Relaxed structures from a DFT study of interstitial K in SnO (P4/nmm)

They can include metastable forms and reference structures, such as a clean host or a free molecule. Learned potentials proposed many of the starting structures, and made any amorphous part.

A periodic cell (KO24Sn24, charge +1), relaxed in r2SCAN+rVV10:
49
Lattice="7.5891 -3.7946 4.7668 3.7946 7.5891 -4.7668 -3.7946 7.5891 4.7668" pbc="T T T"
Sn 2.858 2.865 -1.418
Sn 2.838 6.679 -1.276
Sn 6.728 6.853 -1.132
Sn 2.942 10.417 -1.06
O 0.926 2.853 -0.189
O 4.811 2.876 -0.175
O 2.853 4.796 -0.181
O 6.713 4.84 -0.191
O 0.88 6.699 -0.164
O 10.368 4.689 -0.147
O 4.765 6.722 -0.137
O 2.835 8.473 0.007
O 0.985 10.433 -0.004
O 4.652 10.398 0.417
O 6.672 8.479 0.457
Sn 4.91 4.884 0.937
Sn 0.822 0.836 0.965
Sn 4.908 0.851 0.979
Sn 0.838 4.892 0.958
Sn 8.523 4.736 1.064
Sn 0.962 8.525 1.116
Sn 0.951 12.345 1.102
Sn 4.609 8.394 1.329
K 2.868 2.876 1.481
Sn 6.609 -0.919 3.523
Sn -0.908 6.617 3.544
Sn 2.852 10.421 3.472
Sn 6.56 10.352 3.538
Sn 6.479 2.926 3.616
Sn 6.64 6.607 3.632
Sn 2.886 6.421 3.653
Sn 2.814 2.814 4.303
O -2.889 6.596 4.618
O 2.884 8.442 4.577
O -0.916 8.532 4.605
O 6.592 0.989 4.651
O 0.963 6.571 4.735
O 4.68 10.404 4.719
O 4.809 -0.902 4.802
O -0.939 4.77 4.773
O 6.637 4.774 4.818
O 4.748 6.579 4.804
O 6.606 8.514 4.763
O 4.805 2.865 5.136
O 2.832 4.751 5.205
Sn 4.697 8.53 5.859
Sn 4.893 0.853 6.11
Sn 0.809 4.833 6.116
Sn 4.838 4.817 6.121

A periodic cell (KO50Sn50, charge +1), relaxed in r2SCAN+rVV10:
101
Lattice="0 -11.3837 4.7668 -7.5891 3.7946 9.5336 -11.3837 3.7946 -4.7668" pbc="T T T"
Sn -8.537 -0.872 -1.312
Sn -12.342 2.88 -1.136
Sn -8.534 2.952 -1.05
O -10.473 -4.706 -0.217
O -12.39 -2.752 -0.212
O -8.549 -2.768 -0.22
O -10.477 -0.851 -0.221
O -6.606 -0.859 -0.18
O -2.848 -0.926 -0.085
O -8.531 0.981 -0.052
O -4.708 0.99 -0.052
O -12.364 0.972 -0.018
O -10.454 2.846 0.043
O -14.238 2.855 0.01
Sn -10.577 -6.768 0.924
Sn -10.579 -2.657 0.897
Sn -6.525 -2.673 0.939
Sn -2.872 -2.816 1.073
Sn -10.431 0.933 1.097
Sn -6.632 0.95 1.095
Sn -2.823 0.976 1.067
Sn -14.225 0.962 1.168
Sn -14.236 4.737 1.183
K -8.575 -4.703 1.456
Sn -0.968 -8.511 3.449
Sn -1.066 -4.619 3.473
Sn -4.74 -8.488 3.597
Sn -12.321 -0.971 3.632
Sn -4.755 -0.948 3.644
Sn -12.331 2.821 3.61
Sn -8.536 2.8 3.599
Sn -16.103 2.875 3.595
Sn -12.229 -4.753 3.733
Sn -4.861 -4.719 3.741
Sn -8.536 -1.039 3.734
Sn -8.505 -4.764 4.293
O -0.987 -10.452 4.558
O -18.069 6.594 4.587
O -2.803 -8.505 4.699
O -2.896 -4.7 4.727
O -16.12 0.966 4.737
O -6.638 2.82 4.739
O -12.306 4.731 4.736
O -16.118 4.781 4.735
O -6.606 -8.524 4.797
O -12.317 -6.667 4.835
O -4.735 -6.654 4.825
O -14.186 -4.759 4.769
O -12.323 -2.838 4.825
O -4.768 -2.806 4.836
O -14.235 -0.96 4.763
O -10.453 -0.968 4.821
O -6.624 -0.945 4.83
O -12.342 0.937 4.767
O -8.543 0.914 4.761
O -4.736 0.948 4.794
O -10.426 2.822 4.75
O -14.223 2.862 4.772
O -8.52 -6.713 5.192
O -10.474 -4.76 5.163
O -6.566 -4.75 5.218
O -8.522 -2.799 5.173
Sn -2.805 -6.623 5.86
Sn -14.24 -2.863 5.912
Sn -14.232 0.954 5.897
Sn -10.441 0.952 5.917
Sn -6.644 0.963 5.928
Sn -18.028 4.762 5.851
Sn -14.218 4.764 5.871
Sn -10.526 -6.757 6.14
Sn -10.523 -2.755 6.133
Sn -6.518 -6.76 6.156
Sn -6.539 -2.725 6.159
Sn -16.133 -0.927 8.094
Sn -8.601 2.784 8.231
Sn -12.275 2.946 8.238
Sn -16.117 -4.762 8.252
Sn -12.26 -4.801 8.293
Sn -12.342 -0.924 8.265
Sn -8.554 -0.935 8.349
Sn -4.703 -8.574 8.378
Sn -8.519 -4.742 8.396
Sn -4.729 -4.747 8.378
O -16.14 -2.863 9.335
O -14.188 -4.777 9.386
O -12.301 -2.864 9.401
O -14.229 -0.924 9.358
O -12.309 1.02 9.359
O -8.524 -6.658 9.5
O -4.734 -6.672 9.514
O -10.412 -4.743 9.519
O -6.633 -4.737 9.536
O -8.54 -2.819 9.521
O -10.476 -0.924 9.482
O -6.636 -0.914 9.496
O -8.574 0.952 9.486
Sn -14.117 -2.961 10.5
Sn -6.64 -6.67 10.644
Sn -10.449 -2.812 10.631
Sn -6.633 -2.81 10.645
Sn -10.42 -6.649 10.652

A periodic cell (KO24Sn24, charge +1), relaxed in HSE06:
49
Lattice="7.5891 -3.7946 4.7668 3.7946 7.5891 -4.7668 -3.7946 7.5891 4.7668" pbc="T T T"
Sn 2.856 2.864 -1.386
Sn 2.842 6.672 -1.261
Sn 6.739 6.847 -1.125
Sn 2.93 10.418 -1.053
O 0.921 2.852 -0.187
O 4.819 2.885 -0.173
O 2.851 4.801 -0.18
O 6.721 4.847 -0.181
O 0.881 6.699 -0.159
O 10.362 4.683 -0.147
O 4.775 6.722 -0.139
O 2.83 8.473 0.005
O 0.982 10.43 -0.004
O 6.673 8.477 0.448
O 4.648 10.395 0.409
Sn 0.815 0.831 0.937
Sn 0.837 4.895 0.948
Sn 4.915 4.889 0.925
Sn 4.901 0.848 0.967
Sn 8.527 4.735 1.065
Sn 0.959 8.524 1.108
Sn 0.948 12.339 1.088
Sn 4.608 8.395 1.311
K 2.869 2.878 1.491
Sn 6.615 -0.916 3.536
Sn 2.853 10.424 3.49
Sn 6.486 2.927 3.631
Sn -0.908 6.625 3.553
Sn 6.638 6.607 3.638
Sn 6.555 10.347 3.552
Sn 2.89 6.432 3.66
Sn 2.813 2.812 4.316
O -2.891 6.59 4.617
O 2.882 8.445 4.586
O -0.915 8.531 4.601
O 6.594 0.992 4.657
O 0.965 6.573 4.735
O 4.68 10.402 4.727
O 4.818 -0.906 4.805
O -0.941 4.77 4.771
O 6.637 4.777 4.814
O 4.748 6.58 4.8
O 6.603 8.512 4.759
O 4.802 2.868 5.131
O 2.83 4.75 5.194
Sn 4.701 8.526 5.849
Sn 4.886 0.854 6.096
Sn 0.811 4.832 6.101
Sn 4.835 4.818 6.105

A periodic cell (KO24Sn24, net moment 1 μB), relaxed in HSE06:
49
Lattice="7.5891 -3.7946 4.7668 3.7946 7.5891 -4.7668 -3.7946 7.5891 4.7668" pbc="T T T"
Sn 2.851 2.867 -1.425
Sn 2.831 6.674 -1.263
Sn 6.748 6.834 -1.138
Sn 2.932 10.407 -1.071
O 0.891 2.84 -0.154
O 4.828 2.905 -0.15
O 2.823 4.807 -0.185
O 6.729 4.862 -0.173
O 0.869 6.719 -0.168
O 10.363 4.654 -0.145
O 4.771 6.721 -0.147
O 2.83 8.474 0.018
O 0.984 10.435 -0.018
O 4.66 10.38 0.418
O 6.683 8.469 0.454
Sn 4.933 4.9 0.943
Sn 0.814 0.82 0.957
Sn 4.9 0.844 0.978
Sn 0.824 4.922 0.96
Sn 8.544 4.736 1.08
Sn 0.96 8.541 1.123
Sn 0.975 12.339 1.11
Sn 4.618 8.391 1.322
K 2.862 2.892 1.468
Sn 6.628 -0.918 3.536
Sn -0.91 6.622 3.541
Sn 6.56 10.33 3.549
Sn 2.845 10.422 3.487
Sn 6.483 2.941 3.612
Sn 2.882 6.434 3.647
Sn 6.644 6.608 3.637
Sn 2.811 2.798 4.293
O 6.595 1.011 4.639
O -2.881 6.58 4.626
O 2.871 8.435 4.582
O -0.909 8.536 4.591
O 0.956 6.57 4.741
O 4.663 10.394 4.737
O 4.84 -0.904 4.808
O -0.929 4.753 4.764
O 6.632 4.79 4.82
O 4.734 6.577 4.782
O 6.606 8.506 4.781
O 4.798 2.879 5.112
O 2.82 4.741 5.185
Sn 4.702 8.525 5.858
Sn 4.894 0.859 6.098
Sn 0.817 4.828 6.101
Sn 4.823 4.823 6.108

A periodic cell (KO24Sn24, charge +1), relaxed in DD-RSH-CAM:
49
Lattice="7.5891 -3.7946 4.7668 3.7946 7.5891 -4.7668 -3.7946 7.5891 4.7668" pbc="T T T"
Sn 2.849 2.861 -1.385
Sn 2.841 6.667 -1.228
Sn 6.735 6.831 -1.104
Sn 2.923 10.418 -1.035
O 0.92 2.849 -0.188
O 4.817 2.885 -0.172
O 2.842 4.795 -0.175
O 6.719 4.846 -0.162
O 10.369 4.682 -0.141
O 0.876 6.697 -0.137
O 4.776 6.713 -0.119
O 2.83 8.475 0.016
O 0.98 10.432 -0.003
O 6.678 8.492 0.415
O 4.665 10.395 0.384
Sn 0.812 0.832 0.936
Sn 0.836 4.893 0.945
Sn 4.912 4.879 0.919
Sn 4.896 0.843 0.957
Sn 8.535 4.737 1.044
Sn 0.957 8.529 1.092
Sn 0.945 12.34 1.07
Sn 4.618 8.407 1.286
K 2.863 2.871 1.489
Sn 2.852 10.42 3.519
Sn 6.618 -0.91 3.559
Sn 6.494 2.925 3.648
Sn -0.912 6.623 3.578
Sn 6.558 10.351 3.57
Sn 2.89 6.446 3.676
Sn 6.636 6.604 3.654
Sn 2.82 2.82 4.281
O -2.895 6.597 4.628
O 2.882 8.443 4.606
O -0.918 8.532 4.597
O 6.598 0.995 4.671
O 0.964 6.576 4.74
O 6.604 8.513 4.748
O 4.687 10.4 4.724
O 4.818 -0.904 4.804
O -0.945 4.766 4.779
O 6.638 4.777 4.812
O 4.749 6.583 4.796
O 4.797 2.872 5.111
O 2.833 4.745 5.171
Sn 4.71 8.528 5.83
Sn 4.876 0.861 6.072
Sn 0.819 4.824 6.075
Sn 4.83 4.815 6.076

A periodic cell (KO24Sn24, net moment 1 μB), relaxed in DD-RSH-CAM:
49
Lattice="7.5891 -3.7946 4.7668 3.7946 7.5891 -4.7668 -3.7946 7.5891 4.7668" pbc="T T T"
Sn 2.843 2.861 -1.417
Sn 2.831 6.67 -1.232
Sn 6.746 6.824 -1.12
Sn 2.924 10.408 -1.051
O 0.888 2.837 -0.152
O 2.819 4.804 -0.178
O 6.727 4.86 -0.164
O 4.831 2.903 -0.146
O 10.363 4.651 -0.145
O 0.869 6.719 -0.149
O 4.771 6.719 -0.132
O 2.828 8.479 0.025
O 0.979 10.436 -0.017
O 6.685 8.477 0.428
O 4.669 10.385 0.398
Sn 0.812 0.819 0.939
Sn 4.93 4.894 0.934
Sn 4.897 0.84 0.965
Sn 0.827 4.92 0.956
Sn 8.546 4.735 1.058
Sn 0.957 8.547 1.11
Sn 0.97 12.341 1.089
Sn 4.627 8.405 1.3
K 2.86 2.884 1.46
Sn 2.844 10.416 3.509
Sn 6.63 -0.916 3.556
Sn 6.491 2.938 3.634
Sn -0.911 6.619 3.559
Sn 6.561 10.329 3.563
Sn 2.886 6.441 3.662
Sn 6.641 6.606 3.653
Sn 2.82 2.808 4.291
O -2.885 6.58 4.627
O 2.872 8.432 4.595
O -0.914 8.529 4.591
O 6.598 1.011 4.652
O 0.957 6.57 4.741
O 4.665 10.393 4.733
O 4.84 -0.904 4.805
O -0.933 4.752 4.769
O 6.633 4.79 4.818
O 4.738 6.58 4.781
O 6.603 8.505 4.774
O 4.798 2.884 5.104
O 2.826 4.744 5.174
Sn 4.707 8.527 5.842
Sn 4.887 0.865 6.075
Sn 0.823 4.825 6.077
Sn 4.823 4.826 6.086
